Relaxed structures: Ba2SiO4

Hydrostatic pressure was applied to Ba2SiO4. The atoms and the lattice relaxed at each pressure.

Ba2SiO4 (Pnma), at 1.5 GPa, relaxed in PBEsol:
{"group": "Pnma", "cell": {"a": 7.43, "b": 5.712, "c": 10.114}, "sites": [["Ba", "4c", 0.0104, 0.75, 0.6933], ["Ba", "4c", 0.1587, 0.25, 0.9151], ["O", "4c", 0.0085, 0.25, 0.5858], ["O", "4c", 0.1936, 0.75, 0.9259], ["O", "8d", 0.1897, 0.5148, 0.1495], ["Si", "4c", 0.2283, 0.25, 0.579]]}

Ba2SiO4 (Pnma), at 3 GPa, relaxed in PBEsol:
{"group": "Pnma", "cell": {"a": 7.405, "b": 5.676, "c": 10.042}, "sites": [["Ba", "4c", 0.0117, 0.75, 0.6925], ["Ba", "4c", 0.1579, 0.25, 0.9134], ["O", "4c", 0.0089, 0.25, 0.5873], ["O", "4c", 0.1936, 0.75, 0.9251], ["O", "8d", 0.1881, 0.514, 0.1498], ["Si", "4c", 0.2291, 0.25, 0.5791]]}

Ba2SiO4 (Pnma), at 6 GPa, relaxed in PBEsol:
{"group": "Pnma", "cell": {"a": 7.361, "b": 5.611, "c": 9.916}, "sites": [["Ba", "4c", 0.0139, 0.75, 0.691], ["Ba", "4c", 0.1566, 0.25, 0.9108], ["O", "4c", 0.0096, 0.25, 0.5901], ["O", "4c", 0.1935, 0.75, 0.9234], ["O", "8d", 0.1852, 0.5123, 0.15], ["Si", "4c", 0.2306, 0.25, 0.5792]]}
